Relaxed structures: Ir3Co

Films of Ir3Co with (11-20) faces were cut to different thicknesses. Each has the bulk's composition, and bare surfaces. The in-plane lattice was held at the bulk's, and all atoms relaxed.

Ir3Co (P-6m2), spin-polarized, relaxed in PBEsol:
{"group": "P-6m2", "cell": {"a": 2.69, "c": 8.503}, "sites": [["Co", "1a", 0, 0, 0], ["Ir", "1b", 0, 0, 0.5], ["Ir", "2h", "1/3", "2/3", 0.2384]]}

The (11-20) surface of Ir3Co (P-6m2), 4.0 Å film, spin-polarized, relaxed in PBEsol:
12
Lattice="8.5032 0 0 0 4.66 0 0 0 15.6905" pbc="T T F"
Ir 2.085 0.904 6.601
Ir 6.418 0.904 6.601
Ir 4.252 2.203 6.598
Co 0 2.175 6.71
Ir 2.032 3.254 7.845
Ir 6.471 3.254 7.845
Ir 4.252 4.512 7.845
Co 0 4.566 7.845
Co 0 2.175 8.981
Ir 2.085 0.904 9.09
Ir 6.418 0.904 9.09
Ir 4.252 2.203 9.093

The (11-20) surface of Ir3Co (P-6m2), 4.0 Å film, spin-polarized, relaxed in r2SCAN (doubtful):
12
Lattice="8.5939 0 0 0 4.6756 0 0 0 15.6905" pbc="T T F"
Ir 2.128 0.887 6.591
Ir 6.466 0.887 6.591
Co 0 2.227 6.591
Ir 4.297 2.165 6.619
Co 0 0.049 7.845
Ir 1.986 3.259 7.845
Ir 6.608 3.259 7.845
Ir 4.297 4.478 7.845
Ir 2.128 0.887 9.099
Ir 6.466 0.887 9.099
Co 0 2.227 9.1
Ir 4.297 2.165 9.072

The (11-20) surface of Ir3Co (P-6m2), 5.4 Å film, spin-polarized, relaxed in PBEsol:
16
Lattice="8.5032 0 0 0 4.66 0 0 0 17.0357" pbc="T T F"
Ir 2.088 0.867 6.646
Ir 6.416 0.867 6.646
Ir 4.252 2.294 6.565
Co 0 2.147 6.769
Ir 2.049 3.191 7.785
Ir 6.455 3.191 7.785
Co 0 4.584 7.84
Ir 4.252 4.606 7.853
Co 0 2.254 9.196
Ir 4.252 2.276 9.182
Ir 2.049 0.861 9.251
Ir 6.455 0.861 9.251
Co 0 4.477 10.267
Ir 2.088 3.197 10.39
Ir 6.416 3.197 10.39
Ir 4.252 4.624 10.47

The (11-20) surface of Ir3Co (P-6m2), 5.4 Å film, spin-polarized, relaxed in r2SCAN (doubtful):
16
Lattice="8.5939 0 0 0 4.6756 0 0 0 17.0357" pbc="T T F"
Ir 2.117 0.869 6.634
Ir 6.477 0.869 6.634
Ir 4.297 2.267 6.584
Co 0 2.17 6.728
Ir 2.069 3.206 7.755
Ir 6.525 3.206 7.755
Co 0 4.634 7.781
Ir 4.297 4.6 7.835
Ir 4.297 2.262 9.201
Ir 2.069 0.868 9.281
Ir 6.525 0.868 9.281
Co 0 2.297 9.255
Co 0 4.508 10.307
Ir 2.117 3.206 10.401
Ir 6.477 3.206 10.401
Ir 4.297 4.604 10.452

The (11-20) surface of Ir3Co (P-6m2), 6.7 Å film, spin-polarized, relaxed in PBEsol:
20
Lattice="8.5032 0 0 0 4.66 0 0 0 18.381" pbc="T T F"
Ir 2.057 0.852 6.632
Ir 6.446 0.852 6.632
Ir 4.252 2.274 6.604
Co 0 2.19 6.773
Ir 2.045 3.178 7.8
Ir 6.458 3.178 7.8
Ir 4.252 4.609 7.8
Co 0 4.582 7.888
Ir 2.048 0.793 9.19
Ir 6.455 0.793 9.19
Co 0 2.336 9.19
Ir 4.252 2.358 9.19
Co 0 4.582 10.493
Ir 2.045 3.178 10.58
Ir 6.458 3.178 10.58
Ir 4.252 4.609 10.581
Co 0 2.19 11.608
Ir 2.057 0.852 11.749
Ir 6.446 0.852 11.749
Ir 4.252 2.274 11.777

The (11-20) surface of Ir3Co (P-6m2), 6.7 Å film, spin-polarized, relaxed in r2SCAN (doubtful):
20
Lattice="8.5939 0 0 0 4.6756 0 0 0 18.381" pbc="T T F"
Ir 2.112 0.861 6.618
Ir 6.482 0.861 6.618
Ir 4.297 2.261 6.61
Co 0 2.201 6.693
Ir 2.042 3.193 7.793
Ir 6.552 3.193 7.793
Co 0 4.643 7.83
Ir 4.297 4.594 7.785
Ir 2.088 0.784 9.19
Ir 6.506 0.784 9.19
Co 0 2.349 9.19
Ir 4.297 2.344 9.19
Ir 2.042 3.193 10.588
Ir 6.552 3.193 10.588
Co 0 4.643 10.551
Ir 4.297 4.594 10.595
Co 0 2.201 11.688
Ir 2.112 0.861 11.763
Ir 6.482 0.861 11.763
Ir 4.297 2.261 11.771

The (11-20) surface of Ir3Co (P-6m2), 8.1 Å film, spin-polarized, relaxed in PBEsol:
24
Lattice="8.5032 0 0 0 4.66 0 0 0 19.7262" pbc="T T F"
Ir 2.07 0.862 6.635
Ir 6.434 0.862 6.635
Ir 4.252 2.262 6.614
Co 0 2.171 6.79
Ir 2.037 3.189 7.834
Ir 6.466 3.189 7.834
Ir 4.252 4.593 7.831
Co 0 4.583 7.874
Ir 2.027 0.795 9.19
Ir 6.476 0.795 9.19
Co 0 2.325 9.223
Ir 4.252 2.335 9.189
Ir 4.252 0.005 10.537
Ir 2.027 3.125 10.537
Ir 6.476 3.125 10.537
Co 0 4.655 10.503
Ir 2.037 0.859 11.893
Ir 6.466 0.859 11.893
Co 0 2.253 11.852
Ir 4.252 2.263 11.895
Co 0 4.501 12.936
Ir 2.07 3.192 13.092
Ir 6.434 3.192 13.092
Ir 4.252 4.592 13.112

The (11-20) surface of Ir3Co (P-6m2), 8.1 Å film, spin-polarized, relaxed in r2SCAN (doubtful):
24
Lattice="8.5939 0 0 0 4.6756 0 0 0 19.7262" pbc="T T F"
Ir 2.125 0.854 6.624
Ir 6.469 0.854 6.624
Ir 4.297 2.257 6.619
Co 0 2.2 6.679
Ir 2.04 3.195 7.824
Ir 6.554 3.195 7.824
Co 0 4.646 7.806
Ir 4.297 4.584 7.84
Ir 2.045 0.797 9.186
Ir 6.549 0.797 9.186
Co 0 2.344 9.225
Ir 4.297 2.33 9.19
Co 0 0.006 10.502
Ir 2.045 3.135 10.541
Ir 6.549 3.135 10.541
Ir 4.297 4.668 10.537
Ir 2.04 0.857 11.903
Ir 6.554 0.857 11.903
Ir 4.297 2.246 11.886
Co 0 2.308 11.92
Co 0 4.538 13.048
Ir 2.125 3.192 13.102
Ir 6.469 3.192 13.102
Ir 4.297 4.594 13.107
